Magnetic moments of Mn3NiP4O16 (Pm)

The starting structure is Materials Project mp-756391.

VASP relaxed the atoms and the lattice in PBE+U, with PBE PAW potentials (O, P, Mn_pv, Ni_pv), a 520 eV cutoff, Gaussian smearing of 0.05 eV, U = 3.9 eV on Mn d, U = 6.2 eV on Ni d and 5×4×2 k-points along the computed cell's own vectors. r2SCAN was run once at that geometry, with no U, from the same starting spins. The spins are collinear and spin–orbit coupling is left out, so no moment has an orbital part. An atom's moment is the part within a sphere round it, so the atoms' moments needn't add up to the cell's. In a test, such moments on V to Ni lay typically 0.2 to 0.4 μB from measured ordered moments. In a test, a search of spin orders like the one below ended with antiparallel spins for three in four known antiferromagnets, and with parallel ones for seven in eight ferromagnets.

Computing times, on virtual CPUs of a shared Intel Xeon server
Method | k-points | Work | Runs | Total CPU time
PBE+U (VASP) | 5×4×2 | 1 cell of 24 atoms, relaxed | 12 | 6.4 h
r2SCAN (VASP) | 5×4×2 | 1 cell of 24 atoms, fixed geometry | 1 | 68 min
A total includes any relaxation, mostly from another method's geometry, and further runs for band edges, spin states, other properties or references, whose cells and meshes can differ.

In a metal, r2SCAN tends to overstate moments. The PBE+U formation energy is against the pure elements, each relaxed by the same method but with no U on Mn or Ni. It includes the fitted corrections of Wang et al. (2021) that the Materials Project uses: −0.687 eV for each O, −1.668 eV for each Mn and −2.541 eV for each Ni. In a test on known compounds, such values lay typically 0.05 eV per atom from measured enthalpies, and over 0.18 in one case of ten. It doesn't show whether the crystal is stable against other compounds.

The crystal is monoclinic, Pm (No. 6), with a = 4.847 Å, b = 5.926 Å, c = 9.828 Å, β = 90.1°. These and the sites are of the conventional cell, and the computed one has 24 atoms.

Element | Site | Position | Spin moment in PBE+U (μB) | Spin moment in r2SCAN (μB)
O | 1a | 0.8485, 0, 0.5554 | −0.06 | −0.02
O | 2c | 0.7510, 0.2024, 0.3302 | −0.03 | 0.01
O | 1b | 0.7919, 1/2, 0.6220 | −0.04 | 0.00
O | 1b | 0.7135, 1/2, 0.1182 | −0.03 | −0.01
O | 2c | 0.7439, 0.2045, 0.8335 | −0.04 | 0.01
O | 1a | 0.6670, 0, 0.0599 | −0.04 | 0.00
O | 1b | 0.3441, 1/2, 0.9395 | −0.03 | 0.00
O | 2c | 0.2514, 0.2973, 0.1650 | −0.02 | 0.02
O | 1a | 0.2836, 0, 0.8909 | −0.02 | 0.01
O | 1a | 0.2141, 0, 0.3756 | −0.04 | −0.01
O | 2c | 0.2607, 0.2989, 0.6678 | −0.07 | −0.02
O | 1b | 0.1501, 1/2, 0.4421 | −0.05 | −0.02
P | 1a | 0.9013, 0, 0.4039 | 0.02 | 0.02
P | 1a | 0.5941, 0, 0.9062 | 0.01 | 0.01
P | 1b | 0.3997, 1/2, 0.0938 | 0.02 | 0.02
P | 1b | 0.1059, 1/2, 0.5975 | 0.02 | 0.02
Mn | 1b | 0.9224, 1/2, 0.2826 | 3.89 | 3.74
Mn | 1b | 0.5626, 1/2, 0.7787 | 3.73 | 3.49
Mn | 1a | 0.4294, 0, 0.2142 | 3.88 | 3.71
Ni | 1a | 0.0578, 0, 0.7269 | 1.77 | 1.59

Net spin moment of the 24-atom cell: PBE+U gives 13.00 μB, r2SCAN gives 13.01 μB
Formation energy: PBE+U gives −2.327 eV/atom
Volume: PBE+U gives 11.76 Å³ per atom

In PBE+U the state given has parallel spins, and no gap or one of under 0.1 eV. Its spins started with sizes of 5 μB on Mn and 1 μB on Ni. The crystal was first relaxed from a start with parallel spins, and two other patterns of signs were then tried at that geometry. The first state is the one given. The nearest other had antiparallel spins that don't cancel, with a net moment of 2.53 μB for this cell, and lay 9 meV per atom of Mn or Ni above it. So small a difference leaves the true order open. The relaxation kept the symmetry of the atoms and their starting spins. Any distortions of under 0.02 Å were then averaged out.